Relaxed structures: TiW

Films of TiW with (100) faces were cut to different thicknesses. Each has the bulk's composition, and bare surfaces. Indices refer to the conventional cell of the ordered crystal (P21/m). On the cubic axes of the simpler crystal in which Ti and W aren't told apart, (100) is of the type {332}. The in-plane lattice was held at the bulk's, and all atoms relaxed.

TiW (P21/m), relaxed in PBE (GPAW):
{"group": "P2_1/m", "cell": {"a": 2.774, "b": 4.507, "c": 5.295, "beta": 100.67}, "sites": [["Ti", "2e", 0.3549, 0.25, 0.1243], ["W", "2e", 0.1085, 0.75, 0.3811]]}

The (100) surface of TiW (P21/m), 5.5 Å film, relaxed in PBE (GPAW):
8
Lattice="4.5074 0 0 0 5.2948 0 0 0 17.6635" pbc="T T F"
Ti 1.127 1.089 6.578
W 3.381 2.566 7.349
W 1.127 3.89 7.833
Ti 3.381 0.058 8.358
Ti 1.127 1.482 9.306
W 3.381 2.944 9.831
W 1.127 4.269 10.315
Ti 3.381 0.451 11.085

The (100) surface of TiW (P21/m), 8.2 Å film, relaxed in PBE (GPAW):
12
Lattice="4.5074 0 0 0 5.2948 0 0 0 20.3909" pbc="T T F"
Ti 1.127 1.024 6.569
W 3.381 2.558 7.346
W 1.127 3.848 7.83
Ti 3.381 0.039 8.332
Ti 1.127 1.511 9.194
W 3.381 2.969 9.901
W 1.127 4.379 10.489
Ti 3.381 0.542 11.197
Ti 1.127 2.014 12.058
W 3.381 3.5 12.561
W 1.127 4.79 13.045
Ti 3.381 1.029 13.822

The (100) surface of TiW (P21/m), 10.9 Å film, relaxed in PBE (GPAW):
16
Lattice="4.5074 0 0 0 5.2948 0 0 0 23.1182" pbc="T T F"
Ti 1.127 1.034 6.57
W 3.381 2.554 7.372
W 1.127 3.854 7.844
Ti 3.381 0.04 8.313
Ti 1.127 1.496 9.184
W 3.381 2.977 9.918
W 1.127 4.369 10.48
Ti 3.381 0.52 11.173
Ti 1.127 2.046 11.945
W 3.381 3.492 12.638
W 1.127 4.885 13.2
Ti 3.381 1.07 13.934
Ti 1.127 2.527 14.805
W 3.381 4.007 15.274
W 1.127 0.012 15.747
Ti 3.381 1.532 16.548
